Relaxed structures: HfZrNbS6

Sheets with different numbers of layers were taken from layered HfZrNbS6, stacked as in the bulk. Each sheet stands free in vacuum, and its atoms and in-plane lattice relaxed.

A sheet of HfZrNbS6 (Cm), 1 layer, relaxed in PBE+D3(BJ) (GPAW):
9
Lattice="3.5177 0 0 -1.7588 9.1769 0 0 0 16.015" pbc="T T F"
S 1.759 1.005 6.508
S 0 4.16 6.5
S 1.759 7.078 6.535
Zr 1.759 3.087 8.014
Nb 0 6.108 8.018
Hf 1.759 9.152 8.003
S 0 2.027 9.513
S 1.759 5.165 9.503
S 0 8.102 9.506

A sheet of HfZrNbS6 (Cm), 2 layers, relaxed in PBE+D3(BJ) (GPAW):
18
Lattice="3.5099 0 0 -1.755 9.1576 0 0 0 21.7323" pbc="T T F"
S 1.755 1.01 6.487
S 0 4.155 6.488
S 1.755 7.059 6.519
Zr 1.755 3.086 8.006
Nb 0 6.099 8.017
Hf 1.755 9.131 7.975
S 0 2.015 9.495
S 1.755 5.156 9.497
S 0 8.09 9.489
S 0 4.054 12.248
S 1.755 7.186 12.232
S 1.755 0.953 12.257
Hf 1.755 3.016 13.738
Nb 1.755 9.136 13.73
Zr 0 6.127 13.758
S 0 1.964 15.238
S 0 8.205 15.232
S 1.755 5.063 15.254
